Crystal record: MnTiAsSb (P3m1)

The starting structure is that of MnSb (P6_3/mmc), with 1/2 of the Sb replaced by As and 1/2 of the Mn replaced by Ti in one ordered arrangement.

PBE: plane-wave DFT, gave the structure
MACE-MPA-0: machine-learned potential, relaxed for itself

Computing times, on virtual CPUs of a shared Intel Xeon (Granite Rapids) server
Method | k-points | One run
PBE | 12×12×7 | 1.9 min on 2 CPUs
MACE-MPA-0 | n/a | under 1 s on 1 CPU
One run is the wall time to compute the 4-atom cell from scratch, at fixed geometry with those k-points, plus any analysis of its bands, orbitals and charges, which differs between methods.

The density of states is a broadened average over interpolated bands, and can be 20% or more from the value at the Fermi level itself. The formation energy's elemental references include antiferromagnetic fcc Mn. The Fermi velocity is from interpolated bands, which at times puts it 10 to 20% too low. Bulk MnTiAsSb was computed with parallel spins. At its relaxed geometry under PBE, the lower of two antiparallel starts ends about 55 meV per magnetic atom higher, and no other order was tried.

Property | PBE | MACE-MPA-0
Formation energy (eV/atom) | −0.388 | −0.413
Spin moment per atom (μB) | 0.84 | n/a
Volume per atom (Å³) | 18.85 | 18.90
Bulk modulus (GPa) | n/a | 67
Density of states at E_F (states/eV per atom) | 0.69 | n/a
Highest phonon at Γ (cm⁻¹) | 259 | 215
Mean Fermi velocity (10⁵ m/s) | 3.1 | n/a

It has no band gap in PBE, and the states at the Fermi level are mainly Ti d and Mn d.

At 0 K, PBE finds no imaginary vibration at the zone centre.

{"space_group": "P3m1 (No. 156)", "abc_angstrom": [3.744, 3.744, 6.211], "angles": [90, 90, 120], "sites": [["Ti", "1a", 0, 0, 0.9772], ["Mn", "1a", 0, 0, 0.5219], ["As", "1c", 0.6667, 0.3333, 0.736], ["Sb", "1b", 0.3333, 0.6667, 0.2649]]}